Computed properties of Pb4SSe2Te (C2/m)

The starting structure is that of Pb2SeTe (R-3m), with half of the Te replaced by S in one ordered arrangement.

Method
Structure relaxed by PBEsol in the program Quantum ESPRESSO. Also run on that structure: the hybrid PBE0@PBE (GPAW) and PBE (VASP). Relaxed separately: the machine-learned potential MACE-MPA-0.

Computing times, on virtual CPUs of a shared server
Method | k-points | One run
PBEsol (Quantum ESPRESSO) | 6×6×4 | 2.5 min on 6 CPUs
PBE (VASP) | 6×6×4 | not given
PBE0@PBE (GPAW) | 4×4×2 | not given
MACE-MPA-0 | n/a | under 1 s on 1 CPU
One run is the wall time to compute the 8-atom cell from scratch, at fixed geometry with those k-points, plus any analysis of its bands, orbitals and charges, which differs between methods.

Spin-orbit coupling is left out of the properties listed below, though the crystal holds Pb and Te. The formation energy's elemental references include the S8 molecule.

Structure
Monoclinic, C2/m (No. 12), with a = 14.393 Å, b = 4.335 Å, c = 7.488 Å, β = 99.9°
S 2c (0, 0, 1/2)
Se 4i (0.2398, 0, 0.248)
Te 2b (0, 1/2, 0)
Pb 4i (0.3784, 0, 0.608), 4i (0.1315, 0, 0.860)

Properties
Band gap (eV): PBEsol gives 0.30, PBE0@PBE gives 1.24, PBE gives 0.39
Formation energy (eV/atom): PBEsol gives −0.487, MACE-MPA-0 gives −0.515
Volume per atom (Å³): PBEsol gives 28.77, MACE-MPA-0 gives 30.75
Bulk modulus (GPa): MACE-MPA-0 gives 42
Highest TO phonon at Γ (cm⁻¹): MACE-MPA-0 gives 164

In PBEsol the gap is direct; the valence edge is mainly Se p, Pb s and S p; the conduction edge is mainly Pb p.

Stability
The polar vibrations of monochalcogenides of Ge, Sn or Pb are sensitive to the pseudopotential, the basis and, with a narrow gap or none, the k-mesh. Under one functional, two programs can differ on them by tens of cm⁻¹, and even on whether the cell is stable, so a difference between methods needn't come from the functional. At 0 K, PBEsol in the program GPAW finds no imaginary vibration at the zone centre, though MACE-MPA-0 finds a vibration that is very soft or unstable.